Relaxed structures from a DFT study of interstitial C in In2O3 (Ia-3)

They can include metastable forms and reference structures, such as a clean host or a free molecule. Learned potentials proposed many of the starting structures, and made any amorphous part.

A periodic cell (CIn32O48, charge +2), relaxed in r2SCAN:
81
Lattice="0 0 -10.1568 0 10.1568 0 10.1568 0 0" pbc="T T T"
In 0.013 10.107 -10.153
In 2.598 2.902 -10.111
In 5.061 5.093 -10.129
In 0.003 5.171 -10.099
In 7.586 7.286 -10.115
In 2.564 7.958 -10.13
O 3.665 1.338 -9.186
O 6.523 3.744 -9.198
O 1.443 6.443 -9.15
O 8.748 8.799 -9.2
O 9.214 1.44 -8.911
O 6.415 0.962 -8.769
O 0.957 3.663 -8.814
O 6.046 6.491 -8.793
O 4.119 8.73 -8.809
O 3.751 4.113 -8.707
O 8.815 6.054 -8.689
O 1.346 9.199 -8.715
In 5.106 2.531 -8.003
In 0.018 7.629 -7.96
In 7.901 10.091 -7.696
In 2.223 5.101 -7.611
In 7.279 5.073 -7.603
In 2.898 10.147 -7.619
In 10.142 2.513 -7.31
In 5.066 7.601 -7.268
O 1.386 1.001 -6.451
O 4.206 1.382 -6.463
O 5.998 3.675 -6.451
O 3.745 6.048 -6.47
O 6.407 9.142 -6.506
O 8.809 4.083 -6.405
O 1.005 6.553 -6.415
O 9.137 8.661 -6.439
O 8.616 1.3 -6.259
O 1.427 3.744 -6.052
O 6.522 6.395 -6.032
O 3.637 8.813 -6.041
In 2.738 2.272 -5.228
In 7.482 2.754 -5.231
In 0.043 5.145 -5.168
In 10.061 10.081 -5.201
In 5.119 5.107 -5.057
In 2.555 7.302 -5.055
In 7.598 7.911 -5.069
In 5.079 10.097 -5.073
O 6.474 1.29 -4.114
C 0.031 1.89 -4.132
O 3.746 3.753 -4.108
O 8.755 6.283 -4.083
O 1.4 8.912 -4.098
O 9.366 2.872 -3.899
O 3.69 0.976 -3.7
O 6.573 4.051 -3.685
O 1.335 6.039 -3.658
O 4.111 6.506 -3.718
O 6.049 8.697 -3.727
O 8.798 9.1 -3.663
O 1.188 2.036 -3.553
In 5.103 2.523 -2.875
In 0.012 7.611 -2.863
In 2.903 5.078 -2.534
In 7.87 5.174 -2.478
In 2.274 10.114 -2.513
In 7.292 10.13 -2.542
In 5.07 7.625 -2.175
In 0.047 2.614 -1.718
O 8.856 0.972 -1.437
O 6.065 1.406 -1.36
O 6.372 6.071 -1.39
O 3.768 9.18 -1.407
O 4.127 3.653 -1.345
O 1.37 4.198 -1.314
O 9.162 6.537 -1.318
O 1.004 8.723 -1.342
O 1.508 1.298 -0.951
O 8.673 3.821 -0.997
O 3.642 6.417 -0.959
O 6.52 8.822 -0.962
In 7.584 2.184 -0.008
In 5.086 10.147 0.001

A periodic cell (CIn32O48, charge +4), relaxed in r2SCAN:
81
Lattice="0 0 -10.1568 0 10.1568 0 10.1568 0 0" pbc="T T T"
In 2.589 7.955 -10.152
In 2.603 2.854 -10.146
In 10.138 5.099 -10.12
In 7.587 7.266 -10.121
In 0.007 10.065 -10.143
In 5.122 10.108 -10.136
O 1.407 6.451 -9.262
O 3.672 1.313 -9.199
O 6.512 3.719 -9.211
O 8.732 8.787 -9.183
O 9.196 1.4 -8.875
O 3.772 4.084 -8.759
O 6.032 6.471 -8.815
O 4.126 8.702 -8.806
O 6.44 0.938 -8.73
O 8.82 6.013 -8.696
O 1.351 9.188 -8.702
O 1.043 3.701 -8.638
In 5.113 2.51 -8.019
In 0.003 7.61 -8.022
In 2.347 5.261 -7.809
In 7.242 5.063 -7.642
In 2.919 10.123 -7.641
In 7.943 10.092 -7.646
In 10.082 2.487 -7.358
In 5.106 7.602 -7.277
O 1.414 1.093 -6.453
O 4.244 1.326 -6.481
O 6.006 3.653 -6.455
O 3.762 6.024 -6.486
O 1.061 6.469 -6.511
O 6.434 9.16 -6.498
O 8.819 4.08 -6.444
O 9.196 8.634 -6.433
O 8.777 1.302 -6.058
O 6.543 6.395 -6.043
O 3.643 8.793 -6.043
O 1.016 3.508 -5.251
In 9.966 5.436 -5.253
In 2.848 2.131 -5.192
In 7.473 2.766 -5.215
In 0.022 10.036 -5.197
In 5.138 5.099 -5.056
In 2.577 7.272 -5.052
In 7.58 7.973 -5.066
In 5.089 10.063 -5.058
C 0.37 2.916 -4.315
O 3.699 3.721 -4.166
O 6.466 1.293 -4.116
O 1.443 8.909 -4.095
O 8.646 6.413 -4.024
O 0.809 1.788 -3.829
O 9.47 3.444 -3.791
O 3.681 0.947 -3.65
O 6.58 4.041 -3.686
O 1.274 6.07 -3.711
O 4.103 6.464 -3.723
O 6.048 8.693 -3.717
O 8.849 9.201 -3.689
In 5.11 2.521 -2.859
In 10.142 7.641 -2.831
In 2.844 5.073 -2.547
In 7.889 5.142 -2.453
In 2.307 10.046 -2.468
In 7.273 10.113 -2.536
In 5.082 7.583 -2.178
In 10.127 2.474 -1.784
O 8.813 0.904 -1.388
O 6.05 1.386 -1.35
O 4.093 3.645 -1.389
O 6.38 6.046 -1.4
O 3.805 9.143 -1.394
O 1.322 4.075 -1.346
O 9.171 6.5 -1.312
O 1.008 8.707 -1.331
O 1.492 1.266 -0.994
O 8.678 3.756 -0.98
O 3.627 6.381 -0.974
O 6.529 8.791 -0.97
In 7.559 2.153 -0.002
In 5.077 5.059 -0.027

A periodic cell (CIn32O48), relaxed in r2SCAN:
81
Lattice="0 0 -10.1568 0 10.1568 0 10.1568 0 0" pbc="T T T"
In 5.08 10.129 -10.155
In 7.564 2.153 -10.108
In 10.143 5.099 -10.134
In 7.605 7.26 -10.143
In 2.547 7.914 -10.144
In 0.004 10.111 -10.134
O 3.646 1.323 -9.211
O 6.481 3.726 -9.19
O 1.414 6.414 -9.17
O 8.724 8.788 -9.161
O 9.207 1.412 -8.816
O 0.956 3.641 -8.845
O 6.039 6.473 -8.82
O 4.112 8.701 -8.819
O 6.403 0.933 -8.73
O 3.727 4.089 -8.746
O 8.81 6.045 -8.713
O 1.341 9.156 -8.724
In 5.099 2.543 -8.007
In 10.15 7.606 -7.939
In 2.207 5.101 -7.643
In 7.278 5.058 -7.615
In 2.894 10.12 -7.646
In 7.955 10.147 -7.623
In 0.008 2.539 -7.291
In 5.088 7.595 -7.277
O 1.417 1.009 -6.543
O 4.251 1.341 -6.499
O 8.834 4.107 -6.511
O 3.751 6.048 -6.511
O 6.431 9.153 -6.503
O 6.043 3.646 -6.428
O 0.98 6.527 -6.4
O 9.196 8.73 -6.409
O 8.683 1.354 -6.114
O 1.464 3.784 -6.124
O 6.531 6.411 -6.052
O 3.658 8.805 -6.054
In 2.802 2.302 -5.371
In 7.619 2.882 -5.076
In 0.011 5.071 -5.079
In 5.123 5.11 -5.074
In 2.551 7.28 -5.07
In 7.627 7.951 -5.065
In 5.101 10.101 -5.059
In 10.142 10.134 -5.136
O 3.746 3.757 -4.169
O 6.506 1.32 -4.102
O 8.746 6.427 -4.116
O 1.459 8.859 -4.064
O 1.453 2.319 -3.795
O 3.709 0.936 -3.705
C 0.443 1.595 -3.718
O 9.148 3.718 -3.735
O 1.344 6.055 -3.654
O 4.099 6.492 -3.734
O 6.041 8.694 -3.726
O 6.419 4.102 -3.644
O 8.795 9.15 -3.63
In 5.073 2.52 -2.898
In 10.153 7.62 -2.874
In 2.845 5.02 -2.566
In 7.944 5.107 -2.559
In 2.291 10.08 -2.488
In 7.263 10.126 -2.523
In 5.08 7.57 -2.192
In 9.953 2.571 -1.956
O 4.069 3.627 -1.369
O 1.284 4.11 -1.387
O 6.406 6.026 -1.419
O 3.775 9.128 -1.403
O 8.705 0.873 -1.263
O 6.001 1.407 -1.343
O 9.174 6.506 -1.332
O 0.991 8.693 -1.322
O 1.439 1.278 -1.019
O 3.628 6.374 -0.977
O 6.491 8.782 -0.957
O 8.624 3.777 -0.887
In 2.515 2.856 -0.015
In 5.057 5.056 -0.016

A periodic cell (CIn32O48, charge +1, atomic moments summing to 0.8 μB), relaxed in r2SCAN:
81
Lattice="0 0 -10.1568 0 10.1568 0 10.1568 0 0" pbc="T T T"
In 5.09 10.126 -10.15
In 10.153 10.116 -10.154
In 7.561 2.162 -10.115
In 10.144 5.121 -10.113
In 7.601 7.257 -10.136
In 2.554 7.925 -10.143
O 3.631 1.321 -9.22
O 6.482 3.727 -9.184
O 1.425 6.424 -9.167
O 8.733 8.794 -9.186
O 9.203 1.407 -8.823
O 0.956 3.636 -8.836
O 6.038 6.471 -8.812
O 4.114 8.703 -8.82
O 6.408 0.936 -8.736
O 3.724 4.086 -8.738
O 8.807 6.045 -8.7
O 1.338 9.178 -8.73
In 5.1 2.539 -8.013
In 10.155 7.599 -7.958
In 2.205 5.1 -7.635
In 7.277 5.052 -7.608
In 2.898 10.112 -7.641
In 7.941 10.128 -7.636
In 0.005 2.53 -7.284
In 5.084 7.592 -7.277
O 1.417 0.992 -6.47
O 4.251 1.323 -6.519
O 8.825 4.086 -6.474
O 3.748 6.038 -6.5
O 6.425 9.148 -6.501
O 6.036 3.634 -6.419
O 0.972 6.515 -6.4
O 9.163 8.686 -6.442
O 8.721 1.319 -6.093
O 1.46 3.759 -6.109
O 6.524 6.401 -6.051
O 3.648 8.795 -6.047
In 2.837 2.317 -5.376
In 10.13 10.057 -5.19
In 7.608 2.853 -5.076
In 0.013 5.062 -5.069
In 5.124 5.107 -5.066
In 2.546 7.268 -5.072
In 7.613 7.931 -5.069
In 5.093 10.093 -5.067
O 3.735 3.76 -4.151
O 6.485 1.312 -4.105
O 8.743 6.399 -4.105
O 1.435 8.885 -4.085
C 0.412 1.624 -3.788
O 1.392 2.344 -3.787
O 3.669 0.966 -3.733
O 9.179 3.631 -3.687
O 1.343 6.062 -3.651
O 4.102 6.501 -3.729
O 6.048 8.698 -3.725
O 8.811 9.158 -3.661
O 6.439 4.092 -3.648
In 5.074 2.526 -2.89
In 10.148 7.613 -2.869
In 2.863 5.048 -2.555
In 7.938 5.1 -2.538
In 2.3 10.072 -2.495
In 7.271 10.133 -2.536
In 5.093 7.575 -2.186
In 9.988 2.634 -1.9
O 4.078 3.635 -1.364
O 1.3 4.139 -1.375
O 6.407 6.029 -1.411
O 3.781 9.142 -1.406
O 8.753 0.94 -1.338
O 6.016 1.404 -1.347
O 9.177 6.51 -1.329
O 0.998 8.711 -1.335
O 1.411 1.316 -1.074
O 3.637 6.388 -0.975
O 6.51 8.795 -0.965
O 8.616 3.808 -0.857
In 2.527 2.869 -0.014
In 5.061 5.062 -0.005

A periodic cell (CIn32O48, charge +3, atomic moments summing to 0.7 μB), relaxed in r2SCAN:
81
Lattice="0 0 -10.1568 0 10.1568 0 10.1568 0 0" pbc="T T T"
In 2.599 2.854 -10.146
In 10.139 5.096 -10.118
In 7.588 7.267 -10.119
In 2.588 7.952 -10.148
In 0.009 10.068 -10.144
In 5.121 10.109 -10.136
O 1.411 6.448 -9.257
O 3.672 1.311 -9.2
O 6.512 3.72 -9.213
O 8.732 8.789 -9.182
O 9.195 1.399 -8.875
O 3.773 4.083 -8.757
O 6.031 6.472 -8.814
O 4.128 8.702 -8.805
O 6.44 0.938 -8.729
O 1.041 3.698 -8.653
O 8.819 6.014 -8.696
O 1.351 9.187 -8.703
In 5.112 2.511 -8.018
In 0.004 7.61 -8.019
In 2.341 5.246 -7.796
In 7.244 5.06 -7.641
In 2.917 10.124 -7.639
In 7.945 10.095 -7.642
In 10.088 2.488 -7.359
In 5.103 7.599 -7.274
O 1.417 1.09 -6.454
O 4.253 1.321 -6.484
O 6.004 3.653 -6.454
O 3.763 6.024 -6.483
O 1.062 6.474 -6.509
O 6.433 9.159 -6.498
O 8.817 4.078 -6.45
O 9.194 8.63 -6.431
O 8.78 1.3 -6.056
O 6.543 6.394 -6.043
O 3.642 8.793 -6.043
O 1.021 3.517 -5.261
In 9.955 5.441 -5.258
In 2.853 2.139 -5.204
In 7.474 2.764 -5.215
In 0.027 10.034 -5.197
In 5.137 5.098 -5.053
In 2.573 7.271 -5.051
In 7.582 7.972 -5.066
In 5.089 10.062 -5.057
C 0.379 2.926 -4.321
O 3.698 3.724 -4.161
O 6.468 1.291 -4.113
O 1.446 8.905 -4.091
O 8.637 6.414 -4.016
O 0.822 1.802 -3.83
O 9.475 3.451 -3.802
O 3.683 0.949 -3.655
O 6.576 4.039 -3.683
O 1.268 6.066 -3.711
O 4.101 6.465 -3.722
O 6.049 8.691 -3.716
O 8.851 9.201 -3.686
In 5.108 2.521 -2.859
In 10.142 7.638 -2.829
In 2.84 5.072 -2.549
In 7.884 5.141 -2.451
In 2.307 10.048 -2.471
In 7.276 10.113 -2.537
In 5.08 7.582 -2.18
In 10.127 2.477 -1.792
O 8.814 0.905 -1.39
O 4.092 3.643 -1.386
O 6.377 6.047 -1.397
O 3.804 9.143 -1.394
O 6.05 1.386 -1.349
O 1.32 4.078 -1.35
O 9.171 6.501 -1.307
O 1.009 8.705 -1.328
O 1.492 1.266 -0.998
O 8.674 3.755 -0.984
O 3.626 6.381 -0.975
O 6.529 8.792 -0.97
In 7.562 2.154 -0.001
In 5.073 5.059 -0.024

A periodic cell (CIn32O48, charge +4), relaxed in r2SCAN:
81
Lattice="0 0 -10.1568 0 10.1568 0 10.1568 0 0" pbc="T T T"
O 3.724 1.333 -9.197
O 6.458 3.758 -9.192
O 1.414 6.494 -9.188
O 8.718 8.755 -9.164
O 6.536 1.037 -8.8
O 0.894 3.666 -8.824
O 8.768 5.975 -8.772
O 6.012 6.493 -8.815
O 4.082 8.689 -8.85
O 3.676 4.095 -8.739
O 1.256 9.387 -8.475
O 9.829 0.874 -8.417
In 5.059 2.595 -7.964
In 10.073 7.434 -7.996
C 0.475 0.01 -7.629
In 3.159 0.001 -7.619
In 2.184 5.08 -7.618
In 7.219 5.078 -7.618
In 7.867 10.155 -7.616
In 5.058 7.561 -7.273
In 10.075 2.726 -7.235
O 1.259 0.794 -6.786
O 9.842 9.292 -6.827
O 8.767 4.182 -6.461
O 3.676 6.062 -6.495
O 4.084 1.468 -6.387
O 6.012 3.662 -6.42
O 0.892 6.493 -6.41
O 6.535 9.117 -6.435
O 8.717 1.4 -6.07
O 1.416 3.669 -6.045
O 6.457 6.398 -6.043
O 3.721 8.825 -6.041
In 7.567 2.926 -5.059
In 5.03 5.088 -5.074
In 2.516 7.309 -5.073
In 5.086 0.024 -5.04
In 2.599 2.27 -5.011
In 0.001 5.063 -5.028
In 10.046 0.126 -4.878
In 7.404 7.836 -4.881
O 6.504 1.347 -4.113
O 3.647 3.783 -4.089
O 8.716 6.423 -4.114
O 1.36 8.866 -4.106
O 1 1.489 -3.771
O 3.727 0.989 -3.658
O 9.169 3.644 -3.723
O 6.393 4.13 -3.653
O 1.335 6.057 -3.664
O 4.081 6.527 -3.748
O 5.956 8.757 -3.685
O 8.73 9.152 -3.703
In 5.052 2.578 -2.895
In 0.001 7.582 -2.899
In 2.231 0 -2.541
In 7.2 0 -2.54
In 2.865 5.078 -2.539
In 7.934 5.077 -2.538
In 0.002 2.573 -2.182
In 5.052 7.578 -2.183
O 8.732 1.003 -1.378
O 5.958 1.4 -1.393
O 1.335 4.1 -1.414
O 6.393 6.026 -1.426
O 9.169 6.512 -1.355
O 3.727 9.168 -1.422
O 4.08 3.63 -1.331
O 1 8.665 -1.313
O 1.362 1.291 -0.976
O 8.718 3.732 -0.963
O 3.647 6.372 -0.99
O 6.505 8.808 -0.965
In 7.407 2.318 -0.196
In 10.047 10.027 -0.205
In 2.6 7.886 -0.07
In 2.515 2.849 -0.006
In 0.001 5.094 -0.049
In 5.031 5.067 -0.005
In 7.567 7.229 -0.018
In 5.086 10.133 -0.041

A periodic cell (CIn32O48, charge +2), relaxed in r2SCAN:
81
Lattice="0 0 -10.1568 0 10.1568 0 10.1568 0 0" pbc="T T T"
In 5.093 0.03 -10.107
In 7.644 2.201 -10.108
In 2.488 2.884 -10.136
In 5.066 5.001 -10.131
In 10.114 5.042 -10.125
In 7.671 7.243 -10.144
In 2.481 7.943 -10.134
O 3.661 1.379 -9.243
O 6.502 3.724 -9.171
O 1.405 6.399 -9.19
O 8.721 8.811 -9.202
O 6.04 6.488 -8.867
O 9.203 1.405 -8.804
O 0.949 3.634 -8.794
O 6.414 0.954 -8.683
O 3.723 4.123 -8.69
O 8.796 6.027 -8.721
O 4.04 8.788 -8.657
O 1.302 9.171 -8.75
In 5.07 2.546 -8.007
In 10.123 7.602 -8.006
In 2.739 0.166 -7.775
In 7.288 5.029 -7.63
In 2.161 5.061 -7.625
In 7.988 10.15 -7.63
In 5.145 7.579 -7.353
In 10.132 2.532 -7.262
O 1.31 0.958 -6.47
O 4.008 1.422 -6.498
O 8.802 4.09 -6.489
O 0.816 6.406 -6.474
O 6.042 3.562 -6.42
O 3.659 6.193 -6.442
O 9.232 8.745 -6.443
O 6.419 9.168 -6.446
O 8.689 1.328 -6.032
O 1.435 3.729 -6.031
O 6.457 6.388 -6.05
In 5.287 0.385 -5.257
In 5.047 4.968 -5.187
In 2.218 7.249 -5.203
In 7.76 7.852 -5.206
O 4.061 8.625 -5.22
In 7.649 2.906 -5.055
In 10.093 0.035 -5.041
In 2.504 2.207 -5.039
In 10.146 4.997 -5.046
C 4.709 8.012 -4.3
O 3.628 3.837 -4.075
O 8.763 6.378 -4.1
O 1.373 8.824 -4.147
O 6.602 1.349 -3.997
O 4.247 6.896 -3.81
O 5.801 8.5 -3.805
O 3.813 0.999 -3.702
O 0.975 1.405 -3.71
O 9.185 3.625 -3.706
O 6.382 4.134 -3.675
O 8.663 9.129 -3.67
O 1.395 6.049 -3.647
In 5.09 2.57 -2.816
In 10.127 7.613 -2.849
In 2.241 0.006 -2.541
In 2.768 4.983 -2.461
In 7.957 5.045 -2.526
In 7.351 0.072 -2.437
In 10.155 2.517 -2.168
In 5.109 7.562 -1.779
O 8.858 0.983 -1.383
O 1.271 4.078 -1.382
O 6.423 5.989 -1.377
O 0.987 8.734 -1.374
O 3.76 9.165 -1.35
O 6.062 1.435 -1.292
O 4.065 3.635 -1.313
O 9.185 6.477 -1.338
O 1.452 1.315 -0.966
O 8.705 3.725 -0.959
O 3.584 6.351 -0.985
O 6.562 8.845 -0.969
In 0.006 10.149 -0.013

A periodic cell (CIn32O48, charge +2), relaxed in r2SCAN:
81
Lattice="0 0 -10.1568 0 10.1568 0 10.1568 0 0" pbc="T T T"
In 0.03 5.142 -10.154
In 5.144 0.008 -10.132
In 2.606 2.973 -10.065
In 5.042 5.09 -10.143
In 7.494 7.144 -10.055
C 0.688 0.688 -9.466
O 3.742 1.392 -9.189
O 6.499 3.777 -9.196
O 1.386 6.623 -9.132
O 8.708 8.731 -9.108
O 1.239 9.775 -8.968
O 9.775 1.187 -8.914
O 6.624 1.031 -8.777
O 0.974 3.742 -8.769
O 5.968 6.488 -8.77
O 4.018 8.786 -8.8
O 3.754 4.158 -8.673
O 8.783 5.992 -8.722
In 5.14 2.578 -7.943
In 10.038 7.527 -7.863
In 2.975 0.096 -7.556
In 2.22 5.14 -7.584
In 7.261 5.07 -7.57
In 7.992 10.114 -7.584
In 5.063 7.639 -7.254
In 0.097 2.607 -7.188
O 8.849 4.111 -6.505
O 3.761 6.071 -6.484
O 6.422 9.193 -6.52
O 1.394 0.974 -6.421
O 4.158 1.489 -6.409
O 6.071 3.679 -6.402
O 0.967 6.499 -6.386
O 9.195 8.74 -6.342
O 8.787 1.363 -6.142
O 3.658 8.849 -6.052
O 1.49 3.754 -6.004
O 6.519 6.44 -6.035
In 5.092 0.02 -5.121
In 7.639 2.909 -5.1
In 0.021 5.042 -5.073
In 5.104 5.103 -5.06
In 2.593 7.261 -5.093
In 0.009 0.03 -5.02
In 2.579 2.219 -5.023
In 7.608 7.953 -5.041
O 6.489 1.393 -4.195
O 1.442 8.783 -4.171
O 3.68 3.761 -4.091
O 8.755 6.411 -4.115
O 6.049 8.755 -3.752
O 3.778 0.966 -3.664
O 9.194 3.644 -3.743
O 1.394 5.967 -3.675
O 4.129 6.518 -3.723
O 6.44 4.127 -3.645
O 1.032 1.385 -3.539
O 8.875 9.212 -3.467
In 0.109 7.493 -3.018
In 5.071 2.592 -2.902
In 7.145 0.108 -2.669
In 7.954 5.122 -2.556
In 2.303 10.036 -2.638
In 2.91 5.061 -2.524
In 10.114 2.58 -2.173
In 5.124 7.607 -2.21
O 8.732 1.058 -1.455
O 5.993 1.44 -1.38
O 1.364 4.017 -1.376
O 6.412 6.048 -1.408
O 1.058 8.709 -1.432
O 3.821 9.194 -1.423
O 4.112 3.656 -1.313
O 9.214 6.695 -1.289
O 8.74 3.82 -0.969
O 3.645 6.42 -0.97
O 6.696 8.874 -0.951
In 9.262 9.261 -0.904
O 1.188 1.244 -0.376
In 7.527 2.301 -0.125
In 2.581 7.989 -0.05

A periodic cell (CIn64O96, charge +2), relaxed in r2SCAN:
161
Lattice="-10.1568 -10.1568 0 -10.1568 0 -10.1568 0 -10.1568 -10.1568" pbc="T T T"
O -11.562 -11.508 -19.387
O -14.278 -13.826 -18.973
O -16.581 -16.228 -18.903
In -12.414 -10.207 -17.883
In -13.039 -15.247 -17.773
In -10.182 -7.648 -17.499
In -15.252 -12.708 -17.443
O -16.576 -14.289 -16.668
O -13.919 -11.147 -16.684
O -16.133 -18.931 -16.633
O -14.267 -16.674 -16.591
O -11.185 -11.621 -16.621
O -8.786 -9.16 -16.63
O -11.714 -8.839 -16.423
O -18.9 -16.582 -16.234
O -13.817 -13.908 -16.218
In -17.606 -18.055 -15.395
In -10.263 -10.214 -15.373
In -12.689 -17.445 -15.251
In -15.21 -15.23 -15.24
In -17.755 -13.053 -15.241
In -12.733 -12.377 -15.238
O -13.818 -18.994 -14.285
O -16.622 -16.572 -14.288
O -11.58 -13.896 -14.277
O -8.76 -11.367 -14.276
O -13.839 -8.852 -14.277
C -10.142 -8.264 -14.283
O -10.964 -7.284 -14.048
O -11.112 -16.664 -13.922
O -16.213 -13.821 -13.895
O -14.281 -11.593 -13.897
O -6.471 -9.182 -13.867
O -13.878 -16.217 -13.824
O -18.991 -14.338 -13.835
O -8.807 -14.207 -13.814
O -11.526 -11.141 -13.83
O -8.989 -8.124 -13.697
In -15.222 -17.779 -13.054
In -10.175 -12.674 -13.048
In -17.415 -15.246 -12.705
In -12.341 -15.239 -12.714
In -13.037 -10.169 -12.703
In -7.897 -10.189 -12.677
In -2.875 -10.182 -12.718
In -12.453 -4.993 -12.648
In -10.149 -17.783 -12.389
In -15.233 -12.704 -12.354
In -5.094 -12.689 -12.358
In -10.122 -7.548 -11.855
O -11.495 -19.356 -11.64
O -8.806 -16.213 -11.608
O -13.889 -14.273 -11.594
O -16.567 -11.133 -11.591
O -6.403 -11.136 -11.582
O -11.468 -9.187 -11.562
O -11.12 -13.803 -11.503
O -19.329 -11.608 -11.508
O -9.174 -11.57 -11.512
O -14.246 -8.745 -11.508
O -4.116 -8.744 -11.531
O -6.053 -6.511 -11.512
O -8.799 -5.957 -11.477
O -11.16 -3.637 -11.496
O -11.57 -16.58 -11.158
O -11.661 -6.342 -11.154
O -16.661 -13.906 -11.134
O -6.52 -13.896 -11.134
O -13.794 -11.501 -11.134
O -3.659 -11.497 -11.135
O -8.659 -8.858 -11.092
In -7.616 -17.451 -10.186
In -15.221 -15.233 -10.169
In -10.153 -15.247 -10.185
In -12.695 -13.057 -10.166
In -7.614 -12.367 -10.151
In -17.759 -12.349 -10.163
In -15.232 -10.175 -10.167
In -5.08 -10.155 -10.172
In -2.536 -7.959 -10.207
In -5.112 -15.234 -10.148
In -10.158 -10.214 -10.13
In -12.737 -7.985 -10.139
In -7.559 -7.244 -10.108
In -10.157 -4.98 -10.101
In -12.731 -2.864 -10.135
O -8.739 -13.905 -9.207
O -11.592 -11.515 -9.178
O -16.65 -8.823 -9.208
O -6.506 -8.819 -9.191
O -13.804 -6.416 -9.211
O -3.643 -6.425 -9.201
O -8.709 -3.713 -9.159
O -11.113 -8.721 -8.852
O -0.962 -8.744 -8.904
O -9.189 -16.668 -8.832
O -14.259 -13.815 -8.821
O -16.199 -11.59 -8.823
O -6.049 -11.582 -8.83
O -3.755 -9.179 -8.788
O -9.203 -6.495 -8.827
O -11.487 -14.296 -8.728
O -8.814 -11.147 -8.73
O -13.888 -9.211 -8.734
O -6.405 -6.027 -8.721
O -11.51 -4.083 -8.717
O -8.819 -0.95 -8.742
In -10.161 -12.709 -7.979
In -15.212 -7.62 -7.999
In -5.082 -7.63 -7.987
In -10.14 -2.525 -7.966
In -7.949 -15.234 -7.659
In -17.426 -10.167 -7.642
In -12.354 -10.176 -7.611
In -7.275 -10.161 -7.623
In -7.949 -5.067 -7.596
In -2.881 -5.08 -7.631
In -10.151 -7.623 -7.274
In -5.079 -2.55 -7.285
O -9.159 -13.793 -6.453
O -13.889 -11.16 -6.51
O -8.816 -9.193 -6.515
O -4.16 -6.475 -6.461
O -11.489 -6.056 -6.516
O -6.416 -4.092 -6.491
O -11.124 -11.622 -6.417
O -6.037 -8.739 -6.43
O -1.358 -6.073 -6.424
O -9.18 -3.625 -6.408
O -6.521 -11.511 -6.064
O -11.576 -8.841 -6.066
O -6.508 -1.335 -6.054
O -8.719 -6.411 -6.045
O -3.637 -3.757 -6.045
In -10.121 -15.184 -5.193
In -2.681 -7.39 -5.236
In -12.688 -12.391 -5.087
In -10.146 -10.188 -5.091
In -5.102 -10.19 -5.089
In -7.607 -7.964 -5.089
In -10.153 -5.066 -5.086
In -5.072 -5.064 -5.077
In -7.621 -2.843 -5.072
In -5.061 -0.034 -5.088
O -8.729 -11.538 -4.112
O -6.456 -6.42 -4.114
O -1.409 -3.887 -4.102
O -9.184 -8.757 -3.765
O -11.494 -11.211 -3.67
O -6.422 -9.192 -3.664
O -3.607 -6.1 -3.695
O -6.04 -3.65 -3.743
O -4.101 -1.453 -3.749
In -10.131 -12.732 -2.879
In -5.074 -7.637 -2.883
In -7.953 -10.173 -2.558
In -7.274 -5.075 -2.554
O -6.03 -6.504 -1.357
O -3.792 -4.087 -1.405
O -8.723 -8.826 -1.006
In -10.149 -10.16 -0.05
